Relaxed structures: PtAg5

In PtAg5, every Pt atom was replaced by Co, Ni or Ir. Each began in the structure of PtAg5, and the atoms and the lattice relaxed within its symmetry.

PtAg5 (Cmmm), relaxed in r2SCAN (our DFT code):
{"group": "Cmmm", "cell": {"a": 4.101, "b": 12.124, "c": 4.064}, "sites": [["Ag", "2c", 0, 0.5, 0.5], ["Ag", "4i", 0, 0.3345, 0], ["Ag", "4j", 0, 0.1647, 0.5], ["Pt", "2a", 0, 0, 0]]}

PtAg5 (Cmmm), relaxed in N12 (VASP):
{"group": "Cmmm", "cell": {"a": 4.085, "b": 12.097, "c": 4.047}, "sites": [["Ag", "2c", 0, 0.5, 0.5], ["Ag", "4i", 0, 0.3345, 0], ["Ag", "4j", 0, 0.1649, 0.5], ["Pt", "2a", 0, 0, 0]]}

PtAg5 (Cmmm), relaxed in r2SCAN+SOC (our DFT code):
{"group": "Cmmm", "cell": {"a": 4.099, "b": 12.119, "c": 4.06}, "sites": [["Ag", "2c", 0, 0.5, 0.5], ["Ag", "4i", 0, 0.3345, 0], ["Ag", "4j", 0, 0.1646, 0.5], ["Pt", "2a", 0, 0, 0]]}

PtAg5 (Cmmm), relaxed in HSEsol (our DFT code):
{"group": "Cmmm", "cell": {"a": 4.077, "b": 11.936, "c": 4.043}, "sites": [["Ag", "2c", 0, 0.5, 0.5], ["Ag", "4i", 0, 0.3345, 0], ["Ag", "4j", 0, 0.1644, 0.5], ["Pt", "2a", 0, 0, 0]]}

PtAg5 (Cmmm), relaxed in vdW-DF-cx (SIESTA):
{"group": "Cmmm", "cell": {"a": 4.088, "b": 12.06, "c": 4.038}, "sites": [["Ag", "2c", 0, 0.5, 0.5], ["Ag", "4i", 0, 0.3344, 0], ["Ag", "4j", 0, 0.1649, 0.5], ["Pt", "2a", 0, 0, 0]]}

CoAg5 (Cmmm), spin-polarized, not the ground state, relaxed in HSEsol (our DFT code):
{"group": "Cmmm", "cell": {"a": 3.902, "b": 12.17, "c": 4.097}, "sites": [["Ag", "2c", 0, 0.5, 0.5], ["Ag", "4i", 0, 0.3377, 0], ["Ag", "4j", 0, 0.1659, 0.5], ["Co", "2a", 0, 0, 0]]}

NiAg5 (Cmmm), relaxed in HSEsol (our DFT code):
{"group": "Cmmm", "cell": {"a": 4.029, "b": 11.793, "c": 3.966}, "sites": [["Ag", "2c", 0, 0.5, 0.5], ["Ag", "4i", 0, 0.3375, 0], ["Ag", "4j", 0, 0.1612, 0.5], ["Ni", "2a", 0, 0, 0]]}

IrAg5 (Cmmm), relaxed in PBEsol (our DFT code):
{"group": "Cmmm", "cell": {"a": 4.072, "b": 11.986, "c": 3.961}, "sites": [["Ag", "2c", 0, 0.5, 0.5], ["Ag", "4i", 0, 0.3346, 0], ["Ag", "4j", 0, 0.1641, 0.5], ["Ir", "2a", 0, 0, 0]]}

IrAg5 (Cmmm), relaxed in N12 (VASP):
{"group": "Cmmm", "cell": {"a": 4.102, "b": 12.022, "c": 4.009}, "sites": [["Ag", "2c", 0, 0.5, 0.5], ["Ag", "4i", 0, 0.335, 0], ["Ag", "4j", 0, 0.1639, 0.5], ["Ir", "2a", 0, 0, 0]]}

IrAg5 (Cmmm), relaxed in r2SCAN+SOC (our DFT code):
{"group": "Cmmm", "cell": {"a": 4.117, "b": 12.059, "c": 4.022}, "sites": [["Ag", "2c", 0, 0.5, 0.5], ["Ag", "4i", 0, 0.3348, 0], ["Ag", "4j", 0, 0.1637, 0.5], ["Ir", "2a", 0, 0, 0]]}

IrAg5 (Cmmm), relaxed in HSE06 (our DFT code):
{"group": "Cmmm", "cell": {"a": 4.154, "b": 12.095, "c": 4.03}, "sites": [["Ag", "2c", 0, 0.5, 0.5], ["Ag", "4i", 0, 0.3354, 0], ["Ag", "4j", 0, 0.1623, 0.5], ["Ir", "2a", 0, 0, 0]]}

IrAg5 (Cmmm), relaxed in HSEsol (our DFT code):
{"group": "Cmmm", "cell": {"a": 4.091, "b": 11.956, "c": 3.969}, "sites": [["Ag", "2c", 0, 0.5, 0.5], ["Ag", "4i", 0, 0.3349, 0], ["Ag", "4j", 0, 0.1631, 0.5], ["Ir", "2a", 0, 0, 0]]}

IrAg5 (Cmmm), relaxed in vdW-DF-cx (SIESTA):
{"group": "Cmmm", "cell": {"a": 4.118, "b": 12.02, "c": 3.983}, "sites": [["Ag", "2c", 0, 0.5, 0.5], ["Ag", "4i", 0, 0.3348, 0], ["Ag", "4j", 0, 0.1638, 0.5], ["Ir", "2a", 0, 0, 0]]}

CoAg5 (Cmmm), held on the lattice of PtAg5, spin-polarized, relaxed in r2SCAN (our DFT code):
{"group": "Cmmm", "cell": {"a": 4.101, "b": 12.123, "c": 4.064}, "sites": [["Ag", "2c", 0, 0.5, 0.5], ["Ag", "4i", 0, 0.3376, 0], ["Ag", "4j", 0, 0.1643, 0.5], ["Co", "2a", 0, 0, 0]]}

CoAg5 (Cmmm), held on the lattice of PtAg5, spin-polarized, relaxed in PBEsol (our DFT code):
{"group": "Cmmm", "cell": {"a": 4.058, "b": 11.988, "c": 4.016}, "sites": [["Ag", "2c", 0, 0.5, 0.5], ["Ag", "4i", 0, 0.3375, 0], ["Ag", "4j", 0, 0.1623, 0.5], ["Co", "2a", 0, 0, 0]]}

CoAg5 (Cmmm), held on the lattice of PtAg5, spin-polarized, relaxed in HSEsol (our DFT code):
{"group": "Cmmm", "cell": {"a": 4.077, "b": 11.937, "c": 4.043}, "sites": [["Ag", "2c", 0, 0.5, 0.5], ["Ag", "4i", 0, 0.3369, 0], ["Ag", "4j", 0, 0.1652, 0.5], ["Co", "2a", 0, 0, 0]]}
